Relaxed structures: PtBi

Films of PtBi with (10-10) faces were cut to different thicknesses. Each has the bulk's composition, and bare surfaces. The in-plane lattice was held at the bulk's, and all atoms relaxed.

The (10-10) surface of PtBi (P63/mmc), 3.8 Å film, relaxed in PBEsol (VASP):
4
Lattice="4.3656 0 0 0 5.4846 0 0 0 15.5207" pbc="T T F"
Bi 0 1.371 6.689
Pt 2.183 0 7.76
Pt 2.183 2.742 7.76
Bi 0 4.113 8.832

The (10-10) surface of PtBi (P63/mmc), 7.6 Å film, relaxed in PBEsol (VASP):
8
Lattice="4.3656 0 0 0 5.4846 0 0 0 19.3017" pbc="T T F"
Bi 0 1.371 6.65
Pt 2.183 0.004 7.838
Pt 2.183 2.738 7.838
Bi 0 4.113 8.93
Bi 2.183 1.371 10.372
Pt 0 2.746 11.464
Pt 0 5.481 11.464
Bi 2.183 4.113 12.652

The (10-10) surface of PtBi (P63/mmc), 11.3 Å film, relaxed in PBEsol (VASP):
12
Lattice="4.3656 0 0 0 5.4846 0 0 0 23.0827" pbc="T T F"
Bi 0 1.371 6.675
Pt 2.183 2.748 7.84
Pt 2.183 5.479 7.84
Bi 0 4.113 8.966
Bi 2.183 1.371 10.31
Pt 0 0 11.541
Pt 0 2.742 11.541
Bi 2.183 4.113 12.773
Bi 0 1.371 14.117
Pt 2.183 0.005 15.243
Pt 2.183 2.737 15.243
Bi 0 4.113 16.407

The (10-10) surface of PtBi (P63/mmc), 15.1 Å film, relaxed in PBEsol (VASP):
16
Lattice="4.3656 0 0 0 5.4846 0 0 0 26.8637" pbc="T T F"
Bi 0 1.371 6.682
Pt 2.183 2.748 7.851
Pt 2.183 5.479 7.851
Bi 0 4.113 8.969
Bi 2.183 1.371 10.319
Pt 0 2.746 11.539
Pt 0 5.481 11.539
Bi 2.183 4.113 12.804
Bi 0 1.371 14.06
Pt 2.183 0.003 15.325
Pt 2.183 2.739 15.325
Bi 0 4.113 16.545
Bi 2.183 1.371 17.894
Pt 0 0.006 19.013
Pt 0 2.736 19.013
Bi 2.183 4.113 20.181
